Relaxed structures: Ta2Si

In Ta2Si, every Ta atom was replaced by Zr or Hf. Each began in the structure of Ta2Si, and the atoms and the lattice relaxed within its symmetry.

Hf2Si (I4/mcm), relaxed in PBEsol (VASP):
{"group": "I4/mcm", "cell": {"a": 6.504, "c": 5.147}, "sites": [["Hf", "8h", 0.1568, 0.3432, 0.5], ["Si", "4a", 0, 0, 0.25]]}

Hf2Si (I4/mcm), relaxed in PBE (GPAW):
{"group": "I4/mcm", "cell": {"a": 6.585, "c": 5.207}, "sites": [["Hf", "8h", 0.1571, 0.3429, 0.5], ["Si", "4a", 0, 0, 0.25]]}

Zr2Si (I4/mcm), held on the lattice of Ta2Si, relaxed in PBEsol (VASP):
{"group": "I4/mcm", "cell": {"a": 6.141, "c": 5.038}, "sites": [["Si", "4a", 0, 0, 0.25], ["Zr", "8h", 0.1537, 0.3463, 0]]}
